Relaxed structures: BaSrHfZrO6

Biaxial strain was applied to BaSrHfZrO6 in the (001) plane. Positive strain is tensile. The atoms and the rest of the lattice relaxed, so that the only stress is the imposed one.

BaSrHfZrO6 (F-43m), -2% biaxial strain in the (001) plane, relaxed in r2SCAN (VASP):
{"group": "I-4m2", "cell": {"a": 5.762, "c": 8.401}, "sites": [["Ba", "2b", 0, 0, 0.5], ["Hf", "2c", 0, 0.5, 0.25], ["O", "4f", 0, 0.5, 0.0017], ["O", "8h", 0.2488, 0.2512, 0.25], ["Sr", "2a", 0, 0, 0], ["Zr", "2d", 0, 0.5, 0.75]]}

BaSrHfZrO6 (F-43m), -2% biaxial strain in the (001) plane, relaxed in PBE (VASP):
{"group": "I-4m2", "cell": {"a": 5.799, "c": 8.457}, "sites": [["Ba", "2b", 0, 0, 0.5], ["Hf", "2c", 0, 0.5, 0.25], ["O", "4f", 0, 0.5, 0.0014], ["O", "8h", 0.2491, 0.2509, 0.25], ["Sr", "2a", 0, 0, 0], ["Zr", "2d", 0, 0.5, 0.75]]}

BaSrHfZrO6 (F-43m), -1% biaxial strain in the (001) plane, relaxed in r2SCAN (VASP):
{"group": "I-4m2", "cell": {"a": 5.821, "c": 8.356}, "sites": [["Ba", "2b", 0, 0, 0.5], ["Hf", "2c", 0, 0.5, 0.25], ["O", "4f", 0, 0.5, 0.0015], ["O", "8h", 0.2487, 0.2513, 0.25], ["Sr", "2a", 0, 0, 0], ["Zr", "2d", 0, 0.5, 0.75]]}

BaSrHfZrO6 (F-43m), -1% biaxial strain in the (001) plane, relaxed in PBE (VASP):
{"group": "I-4m2", "cell": {"a": 5.858, "c": 8.411}, "sites": [["Ba", "2b", 0, 0, 0.5], ["Hf", "2c", 0, 0.5, 0.25], ["O", "4f", 0, 0.5, 0.0013], ["O", "8h", 0.249, 0.251, 0.25], ["Sr", "2a", 0, 0, 0], ["Zr", "2d", 0, 0.5, 0.75]]}

BaSrHfZrO6 (F-43m), +1% biaxial strain in the (001) plane, relaxed in r2SCAN (VASP):
{"group": "I-4m2", "cell": {"a": 5.938, "c": 8.275}, "sites": [["Ba", "2d", 0, 0.5, 0.75], ["Hf", "2b", 0, 0, 0.5], ["O", "4e", 0, 0, 0.2513], ["O", "8g", 0.2485, 0.2485, 0.5], ["Sr", "2c", 0, 0.5, 0.25], ["Zr", "2a", 0, 0, 0]]}

BaSrHfZrO6 (F-43m), +1% biaxial strain in the (001) plane, relaxed in PBE (VASP):
{"group": "I-4m2", "cell": {"a": 5.977, "c": 8.329}, "sites": [["Ba", "2a", 0, 0, 0], ["Hf", "2c", 0, 0.5, 0.25], ["O", "4f", 0, 0.5, 0.001], ["O", "8h", 0.2487, 0.2513, 0.25], ["Sr", "2b", 0, 0, 0.5], ["Zr", "2d", 0, 0.5, 0.75]]}

BaSrHfZrO6 (F-43m), +2% biaxial strain in the (001) plane, relaxed in r2SCAN (VASP):
{"group": "I-4m2", "cell": {"a": 5.997, "c": 8.239}, "sites": [["Ba", "2d", 0, 0.5, 0.75], ["Hf", "2b", 0, 0, 0.5], ["O", "4e", 0, 0, 0.2512], ["O", "8g", 0.2484, 0.2484, 0.5], ["Sr", "2c", 0, 0.5, 0.25], ["Zr", "2a", 0, 0, 0]]}

BaSrHfZrO6 (F-43m), +2% biaxial strain in the (001) plane, relaxed in PBE (VASP):
{"group": "I-4m2", "cell": {"a": 6.036, "c": 8.291}, "sites": [["Ba", "2d", 0, 0.5, 0.75], ["Hf", "2b", 0, 0, 0.5], ["O", "4e", 0, 0, 0.2509], ["O", "8g", 0.2486, 0.2486, 0.5], ["Sr", "2c", 0, 0.5, 0.25], ["Zr", "2a", 0, 0, 0]]}

BaSrHfZrO6 (F-43m), +2% biaxial strain in the (001) plane, other dimensions held, relaxed in r2SCAN (VASP):
{"group": "I-4m2", "cell": {"a": 5.997, "c": 8.315}, "sites": [["Ba", "2d", 0, 0.5, 0.75], ["Hf", "2b", 0, 0, 0.5], ["O", "4e", 0, 0, 0.2513], ["O", "8g", 0.2484, 0.2484, 0.5], ["Sr", "2c", 0, 0.5, 0.25], ["Zr", "2a", 0, 0, 0]]}

BaSrHfZrO6 (F-43m), +2% biaxial strain in the (001) plane, other dimensions held, relaxed in PBE (VASP):
{"group": "I-4m2", "cell": {"a": 6.036, "c": 8.369}, "sites": [["Ba", "2d", 0, 0.5, 0.75], ["Hf", "2b", 0, 0, 0.5], ["O", "4e", 0, 0, 0.251], ["O", "8g", 0.2487, 0.2487, 0.5], ["Sr", "2c", 0, 0.5, 0.25], ["Zr", "2a", 0, 0, 0]]}
